Relaxed structures: Zr2Ni3Sn2

One point defect at a time was put into Zr2Ni3Sn2: Zr vacancy (11-fold site); Sn-on-Zr antisite (13-fold site); Sn vacancy (7-fold site). The perfect cell has 28 atoms. Its lattice was held, and the atoms relaxed.

Zr2Ni3Sn2 (R3m), relaxed in PBEsol:
{"group": "R3m", "cell": {"a": 4.348, "c": 21.373}, "sites": [["Ni", "3a", 0, 0, 0.1217], ["Ni", "3a", 0, 0, 0.6212], ["Ni", "3a", 0, 0, 0.8763], ["Sn", "3a", 0, 0, 0.2486], ["Sn", "3a", 0, 0, 0.7455], ["Zr", "3a", 0, 0, 0.4934], ["Zr", "3a", 0, 0, 0]]}

A neutral Zr vacancy (11-fold site) in Zr2Ni3Sn2 (R3m), 28-atom cell, relaxed in r2SCAN:
{"group": "R3m", "cell": {"a": 8.748, "c": 21.551}, "sites": [["Ni", "3a", 0, 0, 0.079], ["Ni", "3a", 0, 0, 0.3789], ["Ni", "3a", 0, 0, 0.8685], ["Ni", "9b", 0.0051, 0.5026, 0.3807], ["Ni", "9b", 0.169, 0.3381, 0.2151], ["Ni", "9b", 0.1704, 0.3408, 0.4631], ["Sn", "3a", 0, 0, 0.2584], ["Sn", "3a", 0, 0, 0.7512], ["Sn", "9b", 0.1684, 0.3367, 0.0861], ["Sn", "9b", 0.1773, 0.3546, 0.5906], ["Zr", "3a", 0, 0, 0.5107], ["Zr", "9b", 0.1701, 0.3402, 0.3344], ["Zr", "9b", 0.1759, 0.3518, 0.8388]]}

A neutral Zr vacancy (11-fold site) in Zr2Ni3Sn2 (R3m), 28-atom cell, relaxed in PBEsol:
{"group": "R3m", "cell": {"a": 8.696, "c": 21.373}, "sites": [["Ni", "3a", 0, 0, 0.0813], ["Ni", "3a", 0, 0, 0.3794], ["Ni", "3a", 0, 0, 0.868], ["Ni", "9b", 0.0043, 0.5022, 0.3809], ["Ni", "9b", 0.1693, 0.3385, 0.2145], ["Ni", "9b", 0.17, 0.34, 0.4633], ["Sn", "3a", 0, 0, 0.2584], ["Sn", "3a", 0, 0, 0.7504], ["Sn", "9b", 0.1685, 0.3371, 0.0855], ["Sn", "9b", 0.1782, 0.3564, 0.5911], ["Zr", "3a", 0, 0, 0.5109], ["Zr", "9b", 0.17, 0.3401, 0.3341], ["Zr", "9b", 0.1761, 0.3523, 0.8388]]}

A neutral Sn-on-Zr antisite (13-fold site) in Zr2Ni3Sn2 (R3m), 28-atom cell, relaxed in r2SCAN:
{"group": "R3m", "cell": {"a": 8.748, "c": 21.551}, "sites": [["Ni", "3a", 0, 0, 0.1267], ["Ni", "3a", 0, 0, 0.3763], ["Ni", "3a", 0, 0, 0.8788], ["Ni", "9b", 0.0027, 0.5014, 0.3773], ["Ni", "9b", 0.015, 0.5075, 0.1277], ["Ni", "9b", 0.1678, 0.3356, 0.2111], ["Sn", "3a", 0, 0, 0.2533], ["Sn", "3a", 0, 0, 0.5055], ["Sn", "3a", 0, 0, 0.7525], ["Sn", "9b", 0.0054, 0.5027, 0.7491], ["Sn", "9b", 0.1682, 0.3363, 0.5882], ["Zr", "3a", 0, 0, 0.0003], ["Zr", "9b", 0.0004, 0.5002, 0.0008], ["Zr", "9b", 0.0012, 0.5006, 0.5057]]}

A neutral Sn-on-Zr antisite (13-fold site) in Zr2Ni3Sn2 (R3m), 28-atom cell, relaxed in PBEsol:
{"group": "R3m", "cell": {"a": 8.696, "c": 21.373}, "sites": [["Ni", "3a", 0, 0, 0.1267], ["Ni", "3a", 0, 0, 0.3771], ["Ni", "3a", 0, 0, 0.8782], ["Ni", "9b", 0.0027, 0.5013, 0.3779], ["Ni", "9b", 0.0129, 0.5065, 0.1276], ["Ni", "9b", 0.1676, 0.3352, 0.2105], ["Sn", "3a", 0, 0, 0.2538], ["Sn", "3a", 0, 0, 0.5061], ["Sn", "3a", 0, 0, 0.752], ["Sn", "9b", 0.0051, 0.5026, 0.7486], ["Sn", "9b", 0.1685, 0.337, 0.5886], ["Zr", "3a", 0, 0, 0.0002], ["Zr", "9b", 0.0004, 0.5002, 0.0005], ["Zr", "9b", 0.0009, 0.5004, 0.5059]]}

A neutral Sn vacancy (7-fold site) in Zr2Ni3Sn2 (R3m), 28-atom cell, relaxed in r2SCAN:
{"group": "R3m", "cell": {"a": 8.748, "c": 21.551}, "sites": [["Ni", "3a", 0, 0, 0.3805], ["Ni", "3a", 0, 0, 0.6227], ["Ni", "3a", 0, 0, 0.8784], ["Ni", "9b", 0.168, 0.336, 0.7146], ["Ni", "9b", 0.1704, 0.3407, 0.2145], ["Ni", "9b", 0.1774, 0.0887, 0.2715], ["Sn", "3a", 0, 0, 0.7554], ["Sn", "9b", 0.0012, 0.5006, 0.756], ["Sn", "9b", 0.1705, 0.341, 0.5901], ["Zr", "3a", 0, 0, 0.0065], ["Zr", "3a", 0, 0, 0.5017], ["Zr", "9b", 0.0003, 0.5001, 0.0087], ["Zr", "9b", 0.0015, 0.5007, 0.5034]]}

A neutral Sn vacancy (7-fold site) in Zr2Ni3Sn2 (R3m), 28-atom cell, relaxed in PBEsol:
{"group": "R3m", "cell": {"a": 8.696, "c": 21.373}, "sites": [["Ni", "3a", 0, 0, 0.3799], ["Ni", "3a", 0, 0, 0.6231], ["Ni", "3a", 0, 0, 0.8783], ["Ni", "9b", 0.1679, 0.3357, 0.7144], ["Ni", "9b", 0.17, 0.3399, 0.2145], ["Ni", "9b", 0.1805, 0.0902, 0.273], ["Sn", "3a", 0, 0, 0.7558], ["Sn", "9b", 0.001, 0.5005, 0.7555], ["Sn", "9b", 0.1707, 0.3414, 0.5896], ["Zr", "3a", 0, 0, 0.0061], ["Zr", "3a", 0, 0, 0.5014], ["Zr", "9b", 0.0001, 0.5001, 0.5033], ["Zr", "9b", 0.1673, 0.3346, 0.3421]]}
